Relaxed structures: SrCuSF

In SrCuSF, every Cu atom was replaced by Li or Au. Each began in the structure of SrCuSF, and the atoms and the lattice relaxed within its symmetry.

SrCuSF (P4/nmm), relaxed in optB88-vdW (VASP):
{"group": "P4/nmm", "origin": 2, "cell": {"a": 3.96, "c": 8.652}, "sites": [["Cu", "2a", 0.25, 0.75, 0], ["F", "2b", 0.25, 0.75, 0.5], ["S", "2c", 0.25, 0.25, 0.1642], ["Sr", "2c", 0.25, 0.25, 0.6699]]}

SrCuSF (P4/nmm), relaxed in BEEF-vdW (VASP):
{"group": "P4/nmm", "origin": 2, "cell": {"a": 4.007, "c": 8.797}, "sites": [["Cu", "2a", 0.25, 0.75, 0], ["F", "2b", 0.25, 0.75, 0.5], ["S", "2c", 0.25, 0.25, 0.1617], ["Sr", "2c", 0.25, 0.25, 0.6699]]}

SrCuSF (P4/nmm), relaxed in r2SCAN+SOC (our DFT code):
{"group": "P4/nmm", "origin": 2, "cell": {"a": 3.935, "c": 8.663}, "sites": [["Cu", "2a", 0.25, 0.75, 0], ["F", "2b", 0.25, 0.75, 0.5], ["S", "2c", 0.25, 0.25, 0.1604], ["Sr", "2c", 0.25, 0.25, 0.6692]]}

SrLiSF (P4/nmm), relaxed in PBEsol (our DFT code):
{"group": "P4/nmm", "origin": 2, "cell": {"a": 3.952, "c": 8.73}, "sites": [["F", "2b", 0.25, 0.75, 0.5], ["Li", "2a", 0.25, 0.75, 0], ["S", "2c", 0.25, 0.25, 0.1627], ["Sr", "2c", 0.25, 0.25, 0.6642]]}

SrLiSF (P4/nmm), relaxed in BEEF-vdW (VASP):
{"group": "P4/nmm", "origin": 2, "cell": {"a": 4.032, "c": 8.933}, "sites": [["F", "2b", 0.25, 0.75, 0.5], ["Li", "2a", 0.25, 0.75, 0], ["S", "2c", 0.25, 0.25, 0.1575], ["Sr", "2c", 0.25, 0.25, 0.666]]}

SrLiSF (P4/nmm), relaxed in r2SCAN+SOC (our DFT code):
{"group": "P4/nmm", "origin": 2, "cell": {"a": 3.985, "c": 8.813}, "sites": [["F", "2b", 0.25, 0.75, 0.5], ["Li", "2a", 0.25, 0.75, 0], ["S", "2c", 0.25, 0.25, 0.1616], ["Sr", "2c", 0.25, 0.25, 0.6635]]}

SrLiSF (P4/nmm), relaxed in HSE06 (VASP):
{"group": "P4/nmm", "origin": 2, "cell": {"a": 3.988, "c": 8.834}, "sites": [["F", "2b", 0.25, 0.75, 0.5], ["Li", "2a", 0.25, 0.75, 0], ["S", "2c", 0.25, 0.25, 0.1601], ["Sr", "2c", 0.25, 0.25, 0.6645]]}

SrAuSF (P4/nmm), unstable to distortion according to a learned potential, relaxed in PBEsol (our DFT code):
{"group": "P4/nmm", "origin": 2, "cell": {"a": 4.034, "c": 8.871}, "sites": [["Au", "2a", 0.25, 0.75, 0], ["F", "2b", 0.25, 0.75, 0.5], ["S", "2c", 0.25, 0.25, 0.1996], ["Sr", "2c", 0.25, 0.25, 0.6594]]}

SrAuSF (P4/nmm), unstable to distortion according to a learned potential, relaxed in optB88-vdW (VASP):
{"group": "P4/nmm", "origin": 2, "cell": {"a": 4.077, "c": 9.072}, "sites": [["Au", "2a", 0.25, 0.75, 0], ["F", "2b", 0.25, 0.75, 0.5], ["S", "2c", 0.25, 0.25, 0.2055], ["Sr", "2c", 0.25, 0.25, 0.658]]}

SrAuSF (P4/nmm), unstable to distortion according to a learned potential, relaxed in BEEF-vdW (VASP):
{"group": "P4/nmm", "origin": 2, "cell": {"a": 4.131, "c": 9.265}, "sites": [["Au", "2a", 0.25, 0.75, 0], ["F", "2b", 0.25, 0.75, 0.5], ["S", "2c", 0.25, 0.25, 0.2015], ["Sr", "2c", 0.25, 0.25, 0.6574]]}

SrAuSF (P4/nmm), unstable to distortion according to a learned potential, relaxed in r2SCAN+SOC (our DFT code):
{"group": "P4/nmm", "origin": 2, "cell": {"a": 4.05, "c": 9.084}, "sites": [["Au", "2a", 0.25, 0.75, 0], ["F", "2b", 0.25, 0.75, 0.5], ["S", "2c", 0.25, 0.25, 0.2005], ["Sr", "2c", 0.25, 0.25, 0.6572]]}

SrAuSF (P4/nmm), unstable to distortion according to a learned potential, relaxed in HSE06 (VASP):
{"group": "P4/nmm", "origin": 2, "cell": {"a": 4.087, "c": 9.013}, "sites": [["Au", "2a", 0.25, 0.75, 0], ["F", "2b", 0.25, 0.75, 0.5], ["S", "2c", 0.25, 0.25, 0.1958], ["Sr", "2c", 0.25, 0.25, 0.6581]]}
